Relaxed structures: ZrO2

In ZrO2, one Zr atom in 8 was replaced by Fe, Cu or Re. All runs used one cell of 24 atoms, in which the atoms and the lattice relaxed.

ZrO2 (Pca21), relaxed in HISS:
{"group": "Pca2_1", "cell": {"a": 5.25, "b": 5.05, "c": 5.075}, "sites": [["O", "4a", 0.1364, 0.4338, 0.3558], ["O", "4a", 0.2303, 0.9649, 0.7514], ["Zr", "4a", 0.0307, 0.2339, 0.0018]]}

Fe substituting for Zr in ZrO2 (Pca21), 1 in 8, spin-polarized, relaxed in r2SCAN:
24
Lattice="0.0347 5.1166 5.2074 0.0355 -4.893 4.9845 5.2799 -5.0049 -0.0746" pbc="T T T"
O 4.055 -4.753 1.122
O 1.443 -0.137 1.254
O 3.376 -2.02 1.857
Zr 2.518 -3.765 2.432
Zr 5.114 -6.041 2.489
O 3.78 -4.825 3.617
O 1.261 -0.167 3.806
O 4.538 -7.115 4.268
O 2.02 -2.798 4.331
O 4.691 -2.24 4.496
O 1.915 2.167 4.582
Zr 0.221 -3.763 4.934
Zr 2.844 -6.028 4.952
Zr 2.792 -1.093 5.1
Fe 0.342 1.469 5.351
O 4.185 -4.564 6.144
O 1.429 0.053 6.309
O 0.755 -2.671 6.815
O 3.314 -1.956 6.977
O 0.719 2.325 7.122
Zr 5.205 -5.978 7.452
Zr 2.488 -3.711 7.57
O 3.935 -4.732 8.773
O 1.258 -0.054 8.886

Fe substituting for Zr in ZrO2 (Pca21), 1 in 8, spin-polarized, relaxed in PBEsol:
24
Lattice="0.0244 5.0928 5.1807 0.0401 -4.868 4.9566 5.2562 -4.9883 -0.0779" pbc="T T T"
O 4.021 -4.725 1.107
O 1.41 -0.154 1.234
O 3.341 -2.003 1.854
Zr 2.508 -3.762 2.408
Zr 5.084 -6.009 2.464
O 3.792 -4.782 3.6
O 1.291 -0.201 3.768
O 4.527 -7.068 4.258
O 2.029 -2.811 4.323
O 4.666 -2.213 4.49
O 1.893 2.141 4.563
Zr 2.84 -5.997 4.913
Zr 0.228 -3.749 4.885
Zr 2.78 -1.083 5.06
Fe 0.333 1.482 5.335
O 4.141 -4.534 6.111
O 1.399 0.05 6.26
O 0.74 -2.674 6.784
O 3.286 -1.934 6.952
O 0.69 2.293 7.126
Zr 5.175 -5.953 7.394
Zr 2.473 -3.707 7.509
O 3.939 -4.693 8.722
O 1.267 -0.073 8.826

Fe substituting for Zr in ZrO2 (Pca21), 1 in 8, spin-polarized, relaxed in HSE06:
24
Lattice="0.0395 5.1068 5.196 0.0333 -4.8788 4.9687 5.2604 -4.9892 -0.0755" pbc="T T T"
O 4.047 -4.747 1.125
O 1.449 -0.124 1.262
O 3.38 -2.023 1.841
Zr 2.503 -3.747 2.436
Zr 5.094 -6.03 2.489
O 3.749 -4.829 3.605
O 1.236 -0.139 3.808
O 4.509 -7.108 4.239
O 2.003 -2.771 4.305
O 4.68 -2.249 4.466
O 1.908 2.177 4.557
Zr 2.83 -6.01 4.947
Zr 0.222 -3.745 4.938
Zr 2.78 -1.09 5.1
Fe 0.35 1.459 5.329
O 4.181 -4.556 6.128
O 1.435 0.064 6.302
O 0.765 -2.645 6.782
O 3.316 -1.958 6.944
O 0.737 2.341 7.076
Zr 5.187 -5.954 7.44
Zr 2.478 -3.694 7.559
O 3.907 -4.732 8.752
O 1.244 -0.031 8.874

Fe substituting for Zr in ZrO2 (Pca21), 1 in 8, spin-polarized, relaxed in HISS:
24
Lattice="0.0349 5.0975 5.1854 0.0351 -4.8712 4.9598 5.2444 -4.9842 -0.0759" pbc="T T T"
O 4.026 -4.743 1.119
O 1.436 -0.126 1.255
O 3.369 -2.021 1.836
Zr 2.498 -3.745 2.434
Zr 5.078 -6.026 2.484
O 3.749 -4.82 3.597
O 1.248 -0.152 3.792
O 4.492 -7.1 4.23
O 1.995 -2.77 4.294
O 4.664 -2.246 4.458
O 1.883 2.17 4.553
Zr 2.828 -5.997 4.941
Zr 0.221 -3.74 4.93
Zr 2.767 -1.087 5.091
Fe 0.34 1.461 5.326
O 4.16 -4.546 6.117
O 1.418 0.064 6.285
O 0.766 -2.644 6.766
O 3.305 -1.956 6.934
O 0.731 2.332 7.058
Zr 5.171 -5.951 7.432
Zr 2.471 -3.692 7.547
O 3.903 -4.724 8.734
O 1.248 -0.033 8.852

Cu substituting for Zr in ZrO2 (Pca21), 1 in 8, spin-polarized, relaxed in r2SCAN:
24
Lattice="0.0128 5.144 5.2135 0.0236 -4.893 4.9638 5.2671 -5.024 -0.106" pbc="T T T"
O 4.028 -4.751 1.091
O 1.408 -0.14 1.222
O 3.342 -2.012 1.845
Zr 5.084 -6.034 2.449
Zr 2.522 -3.793 2.386
O 3.801 -4.809 3.593
O 1.315 -0.224 3.746
O 4.499 -7.119 4.23
O 1.99 -2.809 4.283
O 4.662 -2.135 4.477
O 1.887 2.18 4.59
Zr 2.823 -6.025 4.914
Zr 0.206 -3.771 4.878
Zr 2.8 -1.1 5.055
Cu 0.309 1.464 5.397
O 4.12 -4.562 6.144
O 1.371 0.069 6.268
O 0.726 -2.677 6.787
O 3.267 -1.926 6.959
O 0.668 2.314 7.202
Zr 5.171 -6.019 7.439
Zr 2.451 -3.71 7.538
O 3.928 -4.696 8.741
O 1.268 -0.028 8.84

Cu substituting for Zr in ZrO2 (Pca21), 1 in 8, spin-polarized, relaxed in PBEsol:
24
Lattice="0.0159 5.1234 5.1871 0.0231 -4.872 4.9371 5.2422 -5.0014 -0.1048" pbc="T T T"
O 4.003 -4.726 1.08
O 1.392 -0.147 1.219
O 3.321 -1.995 1.839
Zr 5.058 -6.008 2.431
Zr 2.504 -3.777 2.367
O 3.791 -4.777 3.578
O 1.318 -0.227 3.732
O 4.482 -7.076 4.22
O 1.997 -2.803 4.267
O 4.641 -2.113 4.45
O 1.888 2.169 4.552
Zr 0.209 -3.756 4.84
Zr 2.809 -5.998 4.882
Zr 2.799 -1.084 5.027
Cu 0.306 1.456 5.364
O 4.09 -4.543 6.114
O 1.361 0.063 6.234
O 0.72 -2.672 6.745
O 3.253 -1.908 6.927
O 0.659 2.294 7.214
Zr 5.145 -5.99 7.394
Zr 2.438 -3.695 7.492
O 3.92 -4.665 8.695
O 1.271 -0.034 8.793

Re substituting for Zr in ZrO2 (Pca21), 1 in 8, spin-polarized, relaxed in r2SCAN:
24
Lattice="0.0783 5.1135 5.17 0.0273 -4.9909 5.048 5.3046 -5.0256 -0.0063" pbc="T T T"
O 4.117 -4.819 1.227
O 1.49 -0.146 1.32
O 3.414 -2.126 1.85
Zr 2.522 -3.825 2.531
Zr 5.134 -6.102 2.584
O 3.723 -4.939 3.706
O 3.854 0.149 3.837
O 1.123 -0.024 3.863
O 4.591 -7.204 4.327
O 1.975 -2.777 4.315
O 4.692 -2.232 4.427
O 2.027 2.247 4.454
Zr 2.847 -6.143 5.079
Zr 0.204 -3.799 5.062
Zr 2.915 -1.199 5.151
Re 0.453 1.315 5.306
O 4.231 -4.736 6.286
O 1.541 -0.068 6.395
O 0.81 -2.741 6.848
O 3.434 -2.082 6.959
O 0.763 2.313 7.007
Zr 5.218 -6.13 7.644
Zr 2.554 -3.782 7.636
O 1.229 -0.057 8.961

Re substituting for Zr in ZrO2 (Pca21), 1 in 8, spin-polarized, relaxed in PBEsol:
24
Lattice="0.0638 5.0905 5.1401 0.0159 -4.9672 5.0177 5.2629 -5.0037 -0.0198" pbc="T T T"
O 4.057 -4.784 1.207
O 1.452 -0.16 1.308
O 3.365 -2.096 1.842
Zr 5.084 -6.067 2.547
Zr 2.493 -3.812 2.498
O 3.722 -4.884 3.685
O 3.85 0.168 3.809
O 1.144 -0.045 3.851
O 4.547 -7.154 4.298
O 1.951 -2.781 4.292
O 4.652 -2.213 4.404
O 2.007 2.223 4.427
Zr 2.816 -6.102 5.027
Zr 0.189 -3.794 5.011
Zr 2.876 -1.179 5.095
Re 0.44 1.307 5.273
O 4.166 -4.7 6.236
O 1.49 -0.091 6.36
O 0.771 -2.752 6.813
O 3.379 -2.054 6.915
O 0.717 2.283 6.975
Zr 5.156 -6.106 7.574
Zr 2.515 -3.765 7.572
O 1.228 -0.076 8.903

Re substituting for Zr in ZrO2 (Pca21), 1 in 8, spin-polarized, relaxed in HISS:
24
Lattice="0.089 5.0862 5.1472 0.0411 -4.9697 5.031 5.2802 -5.0032 0.0096" pbc="T T T"
O 4.104 -4.81 1.232
O 1.488 -0.136 1.315
O 3.42 -2.133 1.843
Zr 2.512 -3.81 2.542
Zr 5.113 -6.085 2.594
O 3.7 -4.939 3.696
O 1.106 -0.008 3.836
O 3.826 0.129 3.826
O 4.579 -7.182 4.32
O 1.974 -2.755 4.3
O 4.674 -2.229 4.411
O 2.019 2.241 4.439
Zr 2.858 -6.126 5.085
Zr 0.227 -3.772 5.065
Zr 2.923 -1.202 5.158
Re 0.46 1.304 5.286
O 4.23 -4.728 6.275
O 1.551 -0.056 6.365
O 0.843 -2.716 6.818
O 3.45 -2.089 6.939
O 0.798 2.309 6.968
Zr 5.208 -6.102 7.645
Zr 2.554 -3.77 7.629
O 1.233 -0.042 8.924
